Relaxed structures: Ca4IrO6

In Ca4IrO6, one Ca atom in 16 (8-fold site) was replaced by Ag, Sb or La. All runs used one cell of 44 atoms, in which the atoms and the lattice relaxed.

Ag substituting for Ca (8-fold site) in Ca4IrO6 (R-3c), 1 in 16, spin-polarized, relaxed in r2SCAN:
{"group": "C2", "cell": {"a": 15.781, "b": 9.335, "c": 9.221, "beta": 123.94}, "sites": [["Ag", "2a", 0, 0.2665, 0], ["Ca", "2a", 0, 0.6144, 0], ["Ca", "2b", 0, 0.1224, 0.5], ["Ca", "2b", 0, 0.7617, 0.5], ["Ca", "4c", 0.0679, 0.9498, 0.8921], ["Ca", "4c", 0.0719, 0.4414, 0.3919], ["Ca", "4c", 0.1792, 0.8028, 0.3597], ["Ca", "4c", 0.1795, 0.3063, 0.8597], ["Ca", "4c", 0.2461, 0.1288, 0.2456], ["Ca", "4c", 0.2462, 0.9863, 0.7449], ["Ir", "4c", 0.1265, 0.6266, 0.8755], ["Ir", "4c", 0.1269, 0.1239, 0.3794], ["O", "4c", 0.0173, 0.1951, 0.7526], ["O", "4c", 0.0231, 0.68, 0.2643], ["O", "4c", 0.086, 0.9467, 0.4536], ["O", "4c", 0.0996, 0.5154, 0.6653], ["O", "4c", 0.0997, 0.007, 0.1721], ["O", "4c", 0.1014, 0.4529, 0.9692], ["O", "4c", 0.1505, 0.7381, 0.0819], ["O", "4c", 0.1547, 0.2328, 0.5919], ["O", "4c", 0.158, 0.8029, 0.7888], ["O", "4c", 0.1719, 0.3016, 0.3152], ["O", "4c", 0.2236, 0.0684, 0.9831], ["O", "4c", 0.2276, 0.5607, 0.4856]]}

Ag substituting for Ca (8-fold site) in Ca4IrO6 (R-3c), 1 in 16, spin-polarized, relaxed in PBEsol:
{"group": "C2", "cell": {"a": 15.726, "b": 9.256, "c": 9.177, "beta": 124.17}, "sites": [["Ag", "2a", 0, 0.2676, 0], ["Ca", "2a", 0, 0.6141, 0], ["Ca", "2b", 0, 0.1223, 0.5], ["Ca", "2b", 0, 0.7614, 0.5], ["Ca", "4c", 0.0681, 0.9512, 0.8925], ["Ca", "4c", 0.0703, 0.4407, 0.3896], ["Ca", "4c", 0.1796, 0.8031, 0.36], ["Ca", "4c", 0.1797, 0.3064, 0.8609], ["Ca", "4c", 0.2474, 0.1282, 0.2475], ["Ca", "4c", 0.2475, 0.9867, 0.7475], ["Ir", "4c", 0.1262, 0.6274, 0.8748], ["Ir", "4c", 0.1269, 0.1237, 0.3793], ["O", "4c", 0.0188, 0.1943, 0.754], ["O", "4c", 0.0229, 0.6824, 0.2637], ["O", "4c", 0.0865, 0.947, 0.4543], ["O", "4c", 0.0987, 0.5153, 0.6636], ["O", "4c", 0.0997, 0.0075, 0.1717], ["O", "4c", 0.1003, 0.4515, 0.9679], ["O", "4c", 0.1508, 0.7384, 0.0829], ["O", "4c", 0.155, 0.2317, 0.5924], ["O", "4c", 0.1588, 0.8048, 0.7884], ["O", "4c", 0.1705, 0.3007, 0.313], ["O", "4c", 0.2246, 0.0677, 0.9849], ["O", "4c", 0.2267, 0.5586, 0.485]]}

Sb substituting for Ca (8-fold site) in Ca4IrO6 (R-3c), 1 in 16, spin-polarized, relaxed in r2SCAN:
{"group": "C2", "cell": {"a": 15.733, "b": 9.294, "c": 9.255, "beta": 123.76}, "sites": [["Ca", "2a", 0, 0.6402, 0], ["Ca", "2b", 0, 0.1239, 0.5], ["Ca", "2b", 0, 0.7643, 0.5], ["Ca", "4c", 0.0699, 0.4473, 0.3942], ["Ca", "4c", 0.0703, 0.9479, 0.8905], ["Ca", "4c", 0.181, 0.8028, 0.3638], ["Ca", "4c", 0.1829, 0.3044, 0.8625], ["Ca", "4c", 0.248, 0.1233, 0.2475], ["Ca", "4c", 0.2495, 0.9895, 0.7518], ["Ir", "4c", 0.1237, 0.6246, 0.8734], ["Ir", "4c", 0.1242, 0.1223, 0.3755], ["O", "4c", 0.0231, 0.1905, 0.7572], ["O", "4c", 0.0239, 0.6919, 0.265], ["O", "4c", 0.0828, 0.4451, 0.9666], ["O", "4c", 0.0955, 0.9481, 0.4735], ["O", "4c", 0.0969, 0.5122, 0.6637], ["O", "4c", 0.0984, 0.0028, 0.1739], ["O", "4c", 0.1484, 0.3008, 0.2726], ["O", "4c", 0.154, 0.2357, 0.5855], ["O", "4c", 0.1548, 0.7368, 0.0874], ["O", "4c", 0.1628, 0.7989, 0.7921], ["O", "4c", 0.2267, 0.5575, 0.4881], ["O", "4c", 0.2272, 0.0586, 0.9879], ["Sb", "2a", 0, 0.2896, 0]]}

Sb substituting for Ca (8-fold site) in Ca4IrO6 (R-3c), 1 in 16, spin-polarized, relaxed in PBEsol:
{"group": "C2", "cell": {"a": 15.659, "b": 9.21, "c": 9.198, "beta": 123.68}, "sites": [["Ca", "2a", 0, 0.6363, 0], ["Ca", "2b", 0, 0.1241, 0.5], ["Ca", "2b", 0, 0.7634, 0.5], ["Ca", "4c", 0.0702, 0.9477, 0.8917], ["Ca", "4c", 0.0708, 0.4463, 0.3958], ["Ca", "4c", 0.1799, 0.8035, 0.3609], ["Ca", "4c", 0.1822, 0.3054, 0.8614], ["Ca", "4c", 0.2484, 0.9904, 0.7498], ["Ca", "4c", 0.2484, 0.1237, 0.2478], ["Ir", "4c", 0.1241, 0.6248, 0.8745], ["Ir", "4c", 0.1248, 0.1225, 0.3762], ["O", "4c", 0.0223, 0.1917, 0.7592], ["O", "4c", 0.024, 0.6896, 0.2648], ["O", "4c", 0.0877, 0.4457, 0.9692], ["O", "4c", 0.0941, 0.9467, 0.4709], ["O", "4c", 0.0968, 0.5124, 0.6633], ["O", "4c", 0.0976, 0.0054, 0.1696], ["O", "4c", 0.1498, 0.3009, 0.274], ["O", "4c", 0.1543, 0.7374, 0.0879], ["O", "4c", 0.1544, 0.2354, 0.5884], ["O", "4c", 0.1615, 0.7999, 0.7916], ["O", "4c", 0.2266, 0.557, 0.4878], ["O", "4c", 0.2269, 0.0598, 0.9869], ["Sb", "2a", 0, 0.2837, 0]]}

La substituting for Ca (8-fold site) in Ca4IrO6 (R-3c), 1 in 16, spin-polarized, relaxed in r2SCAN:
{"group": "C2", "cell": {"a": 15.837, "b": 9.432, "c": 9.187, "beta": 124.54}, "sites": [["Ca", "2a", 0, 0.6282, 0], ["Ca", "2b", 0, 0.1248, 0.5], ["Ca", "2b", 0, 0.7672, 0.5], ["Ca", "4c", 0.0692, 0.9406, 0.8838], ["Ca", "4c", 0.0698, 0.4461, 0.3921], ["Ca", "4c", 0.181, 0.8067, 0.3629], ["Ca", "4c", 0.1833, 0.3054, 0.8622], ["Ca", "4c", 0.2478, 0.6246, 0.7474], ["Ca", "4c", 0.2481, 0.9859, 0.7479], ["Ir", "4c", 0.1249, 0.6245, 0.875], ["Ir", "4c", 0.1259, 0.1254, 0.3768], ["La", "2a", 0, 0.2584, 0], ["O", "4c", 0.0231, 0.689, 0.2656], ["O", "4c", 0.0244, 0.1874, 0.7636], ["O", "4c", 0.0861, 0.4488, 0.9579], ["O", "4c", 0.0868, 0.9498, 0.4565], ["O", "4c", 0.0973, 0.5113, 0.6649], ["O", "4c", 0.0981, 0.0135, 0.1619], ["O", "4c", 0.1518, 0.7385, 0.0841], ["O", "4c", 0.153, 0.2381, 0.588], ["O", "4c", 0.1626, 0.8, 0.7921], ["O", "4c", 0.1661, 0.302, 0.297], ["O", "4c", 0.2264, 0.5621, 0.484], ["O", "4c", 0.2269, 0.0612, 0.985]]}

La substituting for Ca (8-fold site) in Ca4IrO6 (R-3c), 1 in 16, spin-polarized, relaxed in PBEsol:
{"group": "C2", "cell": {"a": 15.77, "b": 9.281, "c": 9.165, "beta": 124.27}, "sites": [["Ca", "2a", 0, 0.6299, 0], ["Ca", "2b", 0, 0.1248, 0.5], ["Ca", "2b", 0, 0.7647, 0.5], ["Ca", "4c", 0.07, 0.9404, 0.8851], ["Ca", "4c", 0.0703, 0.4463, 0.3933], ["Ca", "4c", 0.1807, 0.8061, 0.3624], ["Ca", "4c", 0.1823, 0.3056, 0.86], ["Ca", "4c", 0.248, 0.6238, 0.7478], ["Ca", "4c", 0.2484, 0.9878, 0.7477], ["Ir", "4c", 0.125, 0.6247, 0.8752], ["Ir", "4c", 0.1255, 0.1251, 0.3761], ["La", "2a", 0, 0.2578, 0], ["O", "4c", 0.023, 0.6899, 0.2646], ["O", "4c", 0.0247, 0.1882, 0.763], ["O", "4c", 0.0875, 0.4491, 0.9593], ["O", "4c", 0.0882, 0.9488, 0.4585], ["O", "4c", 0.0965, 0.5123, 0.6627], ["O", "4c", 0.097, 0.0147, 0.1603], ["O", "4c", 0.1531, 0.7376, 0.0873], ["O", "4c", 0.1533, 0.2367, 0.5884], ["O", "4c", 0.1612, 0.8005, 0.7904], ["O", "4c", 0.1643, 0.3024, 0.2941], ["O", "4c", 0.2264, 0.5611, 0.4855], ["O", "4c", 0.2268, 0.0604, 0.9856]]}
